Relaxed structures: MoRu2Al6

Biaxial strain was applied to MoRu2Al6 in the (001) plane. Positive strain is tensile. Indices refer to the conventional cell of the ordered crystal (Fmmm). On the tetragonal axes of the simpler crystal in which Mo and Ru aren't told apart, (001) is of the type {110}. The atoms and the rest of the lattice relaxed, so that the only stress is the imposed one.

MoRu2Al6 (Fmmm), -1% biaxial strain in the (001) plane, relaxed in r2SCAN (VASP):
{"group": "Fmmm", "cell": {"a": 4.44, "b": 8.371, "c": 13.596}, "sites": [["Al", "8h", 0, 0.1603, 0], ["Al", "16m", 0, 0.158, 0.3305], ["Mo", "4b", 0, 0, 0.5], ["Ru", "8i", 0, 0, 0.1686]]}

MoRu2Al6 (Fmmm), -1% biaxial strain in the (001) plane, relaxed in PBEsol (VASP):
{"group": "Fmmm", "cell": {"a": 4.434, "b": 8.365, "c": 13.579}, "sites": [["Al", "8h", 0, 0.1604, 0], ["Al", "16m", 0, 0.158, 0.3306], ["Mo", "4b", 0, 0, 0.5], ["Ru", "8i", 0, 0, 0.1684]]}

MoRu2Al6 (Fmmm), -0.5% biaxial strain in the (001) plane, relaxed in r2SCAN (VASP):
{"group": "Fmmm", "cell": {"a": 4.462, "b": 8.414, "c": 13.542}, "sites": [["Al", "8h", 0, 0.16, 0], ["Al", "16m", 0, 0.1576, 0.3305], ["Mo", "4b", 0, 0, 0.5], ["Ru", "8i", 0, 0, 0.1685]]}

MoRu2Al6 (Fmmm), -0.5% biaxial strain in the (001) plane, relaxed in PBEsol (VASP):
{"group": "Fmmm", "cell": {"a": 4.457, "b": 8.408, "c": 13.529}, "sites": [["Al", "8h", 0, 0.1602, 0], ["Al", "16m", 0, 0.1576, 0.3306], ["Mo", "4b", 0, 0, 0.5], ["Ru", "8i", 0, 0, 0.1683]]}

MoRu2Al6 (Fmmm), +0.5% biaxial strain in the (001) plane, relaxed in r2SCAN (VASP):
{"group": "Fmmm", "cell": {"a": 4.507, "b": 8.498, "c": 13.436}, "sites": [["Al", "8h", 0, 0.1596, 0], ["Al", "16m", 0, 0.1567, 0.3305], ["Mo", "4b", 0, 0, 0.5], ["Ru", "8i", 0, 0, 0.1683]]}

MoRu2Al6 (Fmmm), +0.5% biaxial strain in the (001) plane, relaxed in PBEsol (VASP):
{"group": "Fmmm", "cell": {"a": 4.502, "b": 8.492, "c": 13.427}, "sites": [["Al", "8h", 0, 0.1598, 0], ["Al", "16m", 0, 0.1567, 0.3306], ["Mo", "4b", 0, 0, 0.5], ["Ru", "8i", 0, 0, 0.1681]]}

MoRu2Al6 (Fmmm), +1% biaxial strain in the (001) plane, relaxed in r2SCAN (VASP):
{"group": "Fmmm", "cell": {"a": 4.529, "b": 8.54, "c": 13.38}, "sites": [["Al", "8h", 0, 0.1595, 0], ["Al", "16m", 0, 0.1563, 0.3306], ["Mo", "4b", 0, 0, 0.5], ["Ru", "8i", 0, 0, 0.1681]]}

MoRu2Al6 (Fmmm), +1% biaxial strain in the (001) plane, relaxed in PBEsol (VASP):
{"group": "Fmmm", "cell": {"a": 4.524, "b": 8.534, "c": 13.372}, "sites": [["Al", "8h", 0, 0.1596, 0], ["Al", "16m", 0, 0.1562, 0.3306], ["Mo", "4b", 0, 0, 0.5], ["Ru", "8i", 0, 0, 0.168]]}

MoRu2Al6 (Fmmm), +1% biaxial strain in the (001) plane, other dimensions held, relaxed in r2SCAN (VASP):
{"group": "Fmmm", "cell": {"a": 4.529, "b": 8.54, "c": 13.49}, "sites": [["Al", "8h", 0, 0.1593, 0], ["Al", "16m", 0, 0.1563, 0.3304], ["Mo", "4b", 0, 0, 0.5], ["Ru", "8i", 0, 0, 0.1683]]}

MoRu2Al6 (Fmmm), +1% biaxial strain in the (001) plane, other dimensions held, relaxed in PBEsol (VASP):
{"group": "Fmmm", "cell": {"a": 4.524, "b": 8.534, "c": 13.479}, "sites": [["Al", "8h", 0, 0.1595, 0], ["Al", "16m", 0, 0.1562, 0.3305], ["Mo", "4b", 0, 0, 0.5], ["Ru", "8i", 0, 0, 0.1681]]}
